Relaxed structures: Sc2In2AlN5

In Sc2In2AlN5, every Al atom was replaced by Ga or Y. Each began in the structure of Sc2In2AlN5, and the atoms and the lattice relaxed within its symmetry.

Sc2In2AlN5 (R3m), relaxed in r2SCAN (our DFT code):
{"group": "R3m", "cell": {"a": 3.18, "c": 38.589}, "sites": [["Al", "3a", 0, 0, 0.7991], ["In", "3a", 0, 0, 0.0013], ["In", "3a", 0, 0, 0.1977], ["N", "3a", 0, 0, 0.1032], ["N", "3a", 0, 0, 0.2987], ["N", "3a", 0, 0, 0.4941], ["N", "3a", 0, 0, 0.7036], ["N", "3a", 0, 0, 0.8999], ["Sc", "3a", 0, 0, 0.403], ["Sc", "3a", 0, 0, 0.5995]]}

Sc2In2AlN5 (R3m), relaxed in r2SCAN+D3(BJ)-ATM (our DFT code):
{"group": "R3m", "cell": {"a": 3.173, "c": 38.493}, "sites": [["Al", "3a", 0, 0, 0.2009], ["In", "3a", 0, 0, 0.8023], ["In", "3a", 0, 0, 0.9987], ["N", "3a", 0, 0, 0.1001], ["N", "3a", 0, 0, 0.2964], ["N", "3a", 0, 0, 0.5059], ["N", "3a", 0, 0, 0.7013], ["N", "3a", 0, 0, 0.8968], ["Sc", "3a", 0, 0, 0.4005], ["Sc", "3a", 0, 0, 0.5969]]}

Sc2In2AlN5 (R3m), relaxed in LDA (CP2K):
{"group": "R3m", "cell": {"a": 3.154, "c": 38.131}, "sites": [["Al", "3a", 0, 0, 0.7988], ["In", "3a", 0, 0, 0.0013], ["In", "3a", 0, 0, 0.1979], ["N", "3a", 0, 0, 0.1028], ["N", "3a", 0, 0, 0.2984], ["N", "3a", 0, 0, 0.4938], ["N", "3a", 0, 0, 0.7039], ["N", "3a", 0, 0, 0.9004], ["Sc", "3a", 0, 0, 0.403], ["Sc", "3a", 0, 0, 0.5996]]}

Sc2In2GaN5 (R3m), relaxed in r2SCAN (our DFT code):
{"group": "R3m", "cell": {"a": 3.207, "c": 38.657}, "sites": [["Ga", "3a", 0, 0, 0.7988], ["In", "3a", 0, 0, 0.0011], ["In", "3a", 0, 0, 0.1983], ["N", "3a", 0, 0, 0.1017], ["N", "3a", 0, 0, 0.2987], ["N", "3a", 0, 0, 0.4956], ["N", "3a", 0, 0, 0.7032], ["N", "3a", 0, 0, 0.9004], ["Sc", "3a", 0, 0, 0.4025], ["Sc", "3a", 0, 0, 0.5997]]}

Sc2In2YN5 (R3m), relaxed in r2SCAN (our DFT code):
{"group": "R3m", "cell": {"a": 3.305, "c": 39.683}, "sites": [["In", "3a", 0, 0, 0.202], ["In", "3a", 0, 0, 0.9992], ["N", "3a", 0, 0, 0.097], ["N", "3a", 0, 0, 0.2987], ["N", "3a", 0, 0, 0.5017], ["N", "3a", 0, 0, 0.7003], ["N", "3a", 0, 0, 0.9031], ["Sc", "3a", 0, 0, 0.3976], ["Sc", "3a", 0, 0, 0.6006], ["Y", "3a", 0, 0, 0.7998]]}

Sc2In2YN5 (R3m), relaxed in r2SCAN+D3(BJ)-ATM (our DFT code):
{"group": "R3m", "cell": {"a": 3.297, "c": 39.58}, "sites": [["In", "3a", 0, 0, 0.202], ["In", "3a", 0, 0, 0.9992], ["N", "3a", 0, 0, 0.097], ["N", "3a", 0, 0, 0.2987], ["N", "3a", 0, 0, 0.5017], ["N", "3a", 0, 0, 0.7003], ["N", "3a", 0, 0, 0.9031], ["Sc", "3a", 0, 0, 0.3976], ["Sc", "3a", 0, 0, 0.6006], ["Y", "3a", 0, 0, 0.7998]]}

Sc2In2YN5 (R3m), relaxed in LDA (CP2K):
{"group": "R3m", "cell": {"a": 3.272, "c": 39.058}, "sites": [["In", "3a", 0, 0, 0.0007], ["In", "3a", 0, 0, 0.7981], ["N", "3a", 0, 0, 0.0965], ["N", "3a", 0, 0, 0.2992], ["N", "3a", 0, 0, 0.4987], ["N", "3a", 0, 0, 0.7017], ["N", "3a", 0, 0, 0.9029], ["Sc", "3a", 0, 0, 0.3994], ["Sc", "3a", 0, 0, 0.6024], ["Y", "3a", 0, 0, 0.2003]]}
